Relaxed structures: Ba2TiSnO6

The amount of F in Ba2TiSnO6 was varied, by putting it in place of one O atom (next to 2 Sn) in cells of 20 and 10 atoms. In each cell the atoms and the lattice relaxed.

F substituting for O (next to 2 Sn) in Ba2TiSnO6 (P4mm), 8.33% F, relaxed in PBEsol (Quantum ESPRESSO):
{"group": "I4mm", "cell": {"a": 8.119, "c": 8.494}, "sites": [["Ba", "8c", 0.2495, 0.2495, 0.7525], ["F", "2a", 0, 0, 0.2457], ["O", "2a", 0, 0, 0.7441], ["O", "4b", 0, 0.5, 0.2288], ["O", "8d", 0, 0.2579, 0.4845], ["O", "8d", 0, 0.2587, 0.992], ["Sn", "2a", 0, 0, 0.5059], ["Sn", "2a", 0, 0, 0.9844], ["Ti", "4b", 0, 0.5, 0.0153]]}

F substituting for O (next to 2 Sn) in Ba2TiSnO6 (P4mm), 16.7% F, relaxed in PBEsol (Quantum ESPRESSO):
10
Lattice="0 4.4769 0 -4.06 0 4.06 4.06 0 4.06" pbc="T T T"
Ba 0.023 0.206 0.023
F 2.053 0.148 2.053
O -0.069 2.038 2.053
Sn 2.053 2.325 2.053
Ti -2.007 2.414 2.053
O -2.007 4.199 2.053
O -2.007 2.038 3.991
Ba 0.023 0.206 4.083
O 2.053 2.038 4.176
O 0.116 2.038 6.113
